Lu4RuCo6Ge6 (Im-3m)

The starting structure is that of Lu4Ru7Ge6 (Im-3m), with the Ru on one of its sites replaced by Co.

VASP relaxed the atoms and the lattice in PBE, with PBE PAW potentials (Co, Ge_d, Ru_pv, Lu_3), a 520 eV cutoff, Gaussian smearing of 0.1 eV and 5×5×5 k-points along the computed cell's own vectors. The spins are collinear and spin–orbit coupling is left out, so no moment has an orbital part. An atom's moment is the part within a sphere round it, so the atoms' moments needn't add up to the cell's.

Computing times, on virtual CPUs of a shared Intel Xeon server
Method | k-points | Work | Runs | Total CPU time
PBE (VASP) | 5×5×5 | 1 cell of 17 atoms, relaxed | 4 | 1.7 h
A total includes any relaxation, mostly from another method's geometry, and further runs for band edges, spin states, other properties or references, whose cells and meshes can differ.

The PBE formation energy is against the pure elements, each relaxed by the same method, and has no fitted corrections. In a test on known compounds, such values lay typically 0.05 eV per atom from measured enthalpies, and over 0.18 in one case of ten. It doesn't show whether the crystal is stable against other compounds.

The crystal is cubic, Im-3m (No. 229), with a = 8.040 Å. These and the sites are of the conventional cell, and the computed one has 17 atoms.

Element | Site | Position | Spin moment in PBE (μB)
Co | 12d | 0, 1/4, 1/2 | 0.00
Ge | 12e | 0, 0, 0.3263 | 0.00
Ru | 2a | 0, 0, 0 | 0.00
Lu | 8c | 1/4, 1/4, 1/4 | 0.00

Property | Method and value
Net spin moment of the 17-atom cell | PBE gives 0.00 μB
Formation energy | PBE gives −0.616 eV/atom
Volume | PBE gives 15.29 Å³ per atom

In PBE the state given has no atom with a moment of 0.1 μB or more, and no gap or one of under 0.1 eV. Its spins started with sizes of 2.5 μB on Co. The crystal was first relaxed from a start with parallel spins, and two other patterns of signs were then tried at that geometry. Both ended with much the same moments as the first. An order that wasn't tried may lie lower. The relaxation kept the symmetry of the atoms and their starting spins. Any distortions of under 0.02 Å were then averaged out.